Relaxed structures: CdSnSiO5

Hydrostatic pressure was applied to CdSnSiO5. The atoms and the lattice relaxed at each pressure.

CdSnSiO5 (C2/c), relaxed in r2SCAN+D3(BJ)-ATM (our DFT code):
{"group": "C2/c", "cell": {"a": 6.721, "b": 8.707, "c": 7.243, "beta": 114.1}, "sites": [["Cd", "4e", 0, 0.3366, 0.75], ["O", "4e", 0, 0.0912, 0.75], ["O", "8f", 0.1093, 0.2133, 0.1316], ["O", "8f", 0.1752, 0.4392, 0.4111], ["Si", "4e", 0, 0.3213, 0.25], ["Sn", "4a", 0, 0, 0]]}

CdSnSiO5 (C2/c), relaxed in optB88-vdW (SIESTA):
{"group": "C2/c", "cell": {"a": 6.731, "b": 8.898, "c": 7.287, "beta": 113.41}, "sites": [["Cd", "4e", 0, 0.3415, 0.75], ["O", "4e", 0, 0.0968, 0.75], ["O", "8f", 0.1185, 0.2119, 0.1346], ["O", "8f", 0.1697, 0.4364, 0.4195], ["Si", "4e", 0, 0.319, 0.25], ["Sn", "4a", 0, 0, 0]]}

CdSnSiO5 (C2/c), at 4 GPa, relaxed in HSE06 (our DFT code):
{"group": "C2/c", "cell": {"a": 6.665, "b": 8.662, "c": 7.195, "beta": 113.98}, "sites": [["Cd", "4e", 0, 0.3372, 0.75], ["O", "4e", 0, 0.0916, 0.75], ["O", "8f", 0.1109, 0.2125, 0.1324], ["O", "8f", 0.1748, 0.4388, 0.4125], ["Si", "4e", 0, 0.3209, 0.25], ["Sn", "4a", 0, 0, 0]]}

CdSnSiO5 (C2/c), at 4 GPa, relaxed in PBEsol (our DFT code):
{"group": "C2/c", "cell": {"a": 6.616, "b": 8.686, "c": 7.166, "beta": 113.62}, "sites": [["Cd", "4e", 0, 0.3399, 0.75], ["O", "4e", 0, 0.0948, 0.75], ["O", "8f", 0.1174, 0.2112, 0.135], ["O", "8f", 0.1725, 0.4375, 0.4181], ["Si", "4e", 0, 0.3198, 0.25], ["Sn", "4a", 0, 0, 0]]}

CdSnSiO5 (C2/c), at 4 GPa, relaxed in r2SCAN (our DFT code):
{"group": "C2/c", "cell": {"a": 6.614, "b": 8.694, "c": 7.161, "beta": 113.6}, "sites": [["Cd", "4e", 0, 0.3388, 0.75], ["O", "4e", 0, 0.0927, 0.75], ["O", "8f", 0.115, 0.2115, 0.1341], ["O", "8f", 0.1733, 0.4366, 0.4162], ["Si", "4e", 0, 0.3199, 0.25], ["Sn", "4a", 0, 0, 0]]}

CdSnSiO5 (C2/c), at 4 GPa, relaxed in r2SCAN+D3(BJ)-ATM (our DFT code):
{"group": "C2/c", "cell": {"a": 6.585, "b": 8.688, "c": 7.137, "beta": 113.47}, "sites": [["Cd", "4e", 0, 0.3394, 0.75], ["O", "4e", 0, 0.0931, 0.75], ["O", "8f", 0.1164, 0.2111, 0.1347], ["O", "8f", 0.1728, 0.4359, 0.4176], ["Si", "4e", 0, 0.3196, 0.25], ["Sn", "4a", 0, 0, 0]]}

CdSnSiO5 (C2/c), at 4 GPa, relaxed in optB88-vdW (SIESTA):
{"group": "C2/c", "cell": {"a": 6.604, "b": 8.87, "c": 7.17, "beta": 112.78}, "sites": [["Cd", "4e", 0, 0.3443, 0.75], ["O", "4e", 0, 0.0989, 0.75], ["O", "8f", 0.1233, 0.2103, 0.1361], ["O", "8f", 0.1676, 0.4336, 0.4252], ["Si", "4e", 0, 0.3179, 0.25], ["Sn", "4a", 0, 0, 0]]}

CdSnSiO5 (C2/c), at 8 GPa, relaxed in HSE06 (our DFT code):
{"group": "C2/c", "cell": {"a": 6.542, "b": 8.645, "c": 7.098, "beta": 113.4}, "sites": [["Cd", "4e", 0, 0.3398, 0.75], ["O", "4e", 0, 0.0934, 0.75], ["O", "8f", 0.1173, 0.2105, 0.1352], ["O", "8f", 0.1726, 0.4358, 0.4185], ["Si", "4e", 0, 0.3194, 0.25], ["Sn", "4a", 0, 0, 0]]}

CdSnSiO5 (C2/c), at 8 GPa, relaxed in PBEsol (our DFT code):
{"group": "C2/c", "cell": {"a": 6.5, "b": 8.666, "c": 7.064, "beta": 113.04}, "sites": [["Cd", "4e", 0, 0.3425, 0.75], ["O", "4e", 0, 0.0967, 0.75], ["O", "8f", 0.1227, 0.2096, 0.137], ["O", "8f", 0.1705, 0.4347, 0.4237], ["Si", "4e", 0, 0.3186, 0.25], ["Sn", "4a", 0, 0, 0]]}

CdSnSiO5 (C2/c), at 8 GPa, relaxed in r2SCAN (our DFT code):
{"group": "C2/c", "cell": {"a": 6.509, "b": 8.672, "c": 7.068, "beta": 113.1}, "sites": [["Cd", "4e", 0, 0.3411, 0.75], ["O", "4e", 0, 0.0945, 0.75], ["O", "8f", 0.1198, 0.2101, 0.1359], ["O", "8f", 0.1715, 0.4342, 0.4213], ["Si", "4e", 0, 0.3188, 0.25], ["Sn", "4a", 0, 0, 0]]}

CdSnSiO5 (C2/c), at 8 GPa, relaxed in r2SCAN+D3(BJ)-ATM (our DFT code):
{"group": "C2/c", "cell": {"a": 6.487, "b": 8.665, "c": 7.046, "beta": 112.99}, "sites": [["Cd", "4e", 0, 0.3416, 0.75], ["O", "4e", 0, 0.0949, 0.75], ["O", "8f", 0.1207, 0.2098, 0.1362], ["O", "8f", 0.1711, 0.4338, 0.4224], ["Si", "4e", 0, 0.3186, 0.25], ["Sn", "4a", 0, 0, 0]]}

CdSnSiO5 (C2/c), at 8 GPa, relaxed in optB88-vdW (SIESTA):
{"group": "C2/c", "cell": {"a": 6.51, "b": 8.84, "c": 7.073, "beta": 112.33}, "sites": [["Cd", "4e", 0, 0.3464, 0.75], ["O", "4e", 0, 0.1005, 0.75], ["O", "8f", 0.1265, 0.2094, 0.1368], ["O", "8f", 0.1663, 0.4318, 0.4295], ["Si", "4e", 0, 0.3173, 0.25], ["Sn", "4a", 0, 0, 0]]}

CdSnSiO5 (C2/c), at 16 GPa, relaxed in HSE06 (our DFT code):
{"group": "C2/c", "cell": {"a": 6.374, "b": 8.602, "c": 6.938, "beta": 112.57}, "sites": [["Cd", "4e", 0, 0.3438, 0.75], ["O", "4e", 0, 0.0966, 0.75], ["O", "8f", 0.1244, 0.2084, 0.1375], ["O", "8f", 0.1697, 0.4321, 0.4267], ["Si", "4e", 0, 0.3179, 0.25], ["Sn", "4a", 0, 0, 0]]}

CdSnSiO5 (C2/c), at 16 GPa, relaxed in PBEsol (our DFT code):
{"group": "C2/c", "cell": {"a": 6.339, "b": 8.621, "c": 6.896, "beta": 112.19}, "sites": [["Cd", "4e", 0, 0.3467, 0.75], ["O", "4e", 0, 0.1001, 0.75], ["O", "8f", 0.1287, 0.2078, 0.1384], ["O", "8f", 0.1678, 0.4312, 0.4318], ["Si", "4e", 0, 0.3174, 0.25], ["Sn", "4a", 0, 0, 0]]}

CdSnSiO5 (C2/c), at 16 GPa, relaxed in r2SCAN (our DFT code):
{"group": "C2/c", "cell": {"a": 6.357, "b": 8.625, "c": 6.913, "beta": 112.34}, "sites": [["Cd", "4e", 0, 0.3449, 0.75], ["O", "4e", 0, 0.0976, 0.75], ["O", "8f", 0.1257, 0.2084, 0.1375], ["O", "8f", 0.169, 0.4311, 0.4288], ["Si", "4e", 0, 0.3177, 0.25], ["Sn", "4a", 0, 0, 0]]}

CdSnSiO5 (C2/c), at 16 GPa, relaxed in r2SCAN+D3(BJ)-ATM (our DFT code):
{"group": "C2/c", "cell": {"a": 6.34, "b": 8.617, "c": 6.894, "beta": 112.26}, "sites": [["Cd", "4e", 0, 0.3454, 0.75], ["O", "4e", 0, 0.0981, 0.75], ["O", "8f", 0.1263, 0.2082, 0.1376], ["O", "8f", 0.1687, 0.4308, 0.4297], ["Si", "4e", 0, 0.3176, 0.25], ["Sn", "4a", 0, 0, 0]]}

CdSnSiO5 (C2/c), at 16 GPa, relaxed in optB88-vdW (SIESTA):
{"group": "C2/c", "cell": {"a": 6.369, "b": 8.782, "c": 6.913, "beta": 111.71}, "sites": [["Cd", "4e", 0, 0.3498, 0.75], ["O", "4e", 0, 0.1036, 0.75], ["O", "8f", 0.1306, 0.2084, 0.1372], ["O", "8f", 0.1645, 0.4292, 0.4363], ["Si", "4e", 0, 0.3167, 0.25], ["Sn", "4a", 0, 0, 0]]}
